Relaxed structures: Cd3ZnO4

Films of Cd3ZnO4 with (010) faces were cut to different thicknesses. Each has the bulk's composition, and bare surfaces. Indices refer to the conventional cell of the ordered crystal (C2/m). On the cubic axes of the simpler crystal in which Cd and Zn aren't told apart, (010) is of the type {110}. The in-plane lattice was held at the bulk's, and all atoms relaxed.

The (010) surface of Cd3ZnO4 (C2/m), 4.9 Å film, relaxed in PBE:
24
Lattice="5.7278 -0.0008 0 -1.9253 10.7739 0 0 0 16.2877" pbc="T T F"
Cd 0 0 6.522
Cd 3.446 2.552 6.52
O 0.396 4.287 6.522
O 3.407 6.486 6.522
Cd 0.357 8.221 6.52
O 1.805 1.128 6.643
Zn 1.901 5.387 6.645
O 1.997 9.645 6.643
Zn 2.864 0 8.144
O 4.613 1.405 8.144
Cd 0.783 2.765 8.144
O 2.967 3.959 8.144
Cd -0.963 5.387 8.144
O 0.835 6.814 8.144
Cd 3.019 8.008 8.144
O -0.81 9.368 8.144
O 1.805 1.128 9.645
Zn 1.901 5.387 9.643
O 1.997 9.645 9.645
Cd 0 0 9.766
Cd 3.446 2.552 9.767
O 0.396 4.287 9.766
O 3.407 6.486 9.766
Cd 0.357 8.221 9.767

The (010) surface of Cd3ZnO4 (C2/m), 6.6 Å film, relaxed in PBE:
32
Lattice="5.7278 -0.0008 0 -1.9253 10.7739 0 0 0 17.9315" pbc="T T F"
Cd 0 0 6.346
O 1.72 1.275 6.394
O 2.083 9.498 6.394
Cd 4.182 2.927 6.506
Cd -0.38 7.846 6.506
O 0.239 4.231 6.696
O 3.564 6.543 6.696
Zn 1.901 5.387 7.024
Zn 2.864 0 7.319
O 4.501 1.263 7.953
O 2.956 3.976 7.995
O 0.846 6.797 7.995
O -0.699 9.51 7.953
Cd 1.081 2.647 8.072
Cd 2.722 8.126 8.072
Cd -0.963 5.387 8.332
Cd 0 0 9.6
O 1.809 1.41 9.937
Cd 3.684 2.739 9.859
Cd 0.118 8.034 9.859
O 1.994 9.363 9.937
O 0.264 4.123 9.978
O 3.538 6.65 9.978
Zn 1.901 5.387 10.613
Zn 2.864 0 10.907
O 4.526 1.156 11.236
O -0.724 9.617 11.236
Cd 0.583 2.459 11.426
Cd 3.22 8.314 11.426
O 3.045 4.111 11.538
O 0.757 6.662 11.538
Cd -0.963 5.387 11.586

The (010) surface of Cd3ZnO4 (C2/m), 8.2 Å film, relaxed in PBE:
40
Lattice="5.7278 -0.0008 0 -1.9253 10.7739 0 0 0 19.5754" pbc="T T F"
Cd 0 0 6.539
Cd 3.539 2.56 6.527
O 0.381 4.248 6.479
O 3.421 6.526 6.479
Cd 0.264 8.214 6.527
O 1.856 1.141 6.692
Zn 1.901 5.387 6.681
O 1.947 9.632 6.692
Cd -0.963 5.387 7.926
O 4.683 1.403 8.083
Cd 0.885 2.744 8.075
O 2.924 4.011 8.099
O 0.879 6.762 8.099
Cd 2.917 8.029 8.075
O -0.881 9.37 8.083
Zn 2.864 0 8.172
Cd 0 0 9.788
O 1.945 1.148 9.788
Cd 3.751 2.713 9.788
O 0.283 4.213 9.788
Zn 1.901 5.387 9.788
O 3.519 6.56 9.788
Cd 0.051 8.06 9.788
O 1.858 9.625 9.788
Zn 2.864 0 11.404
O 4.683 1.403 11.493
Cd 0.885 2.744 11.5
O 2.924 4.011 11.477
O 0.879 6.762 11.477
Cd 2.917 8.029 11.5
O -0.881 9.37 11.493
Cd -0.963 5.387 11.649
O 1.856 1.141 12.883
Zn 1.901 5.387 12.894
O 1.947 9.632 12.883
Cd 0 0 13.036
Cd 3.539 2.56 13.049
Cd 0.264 8.214 13.049
O 0.381 4.248 13.096
O 3.421 6.526 13.096
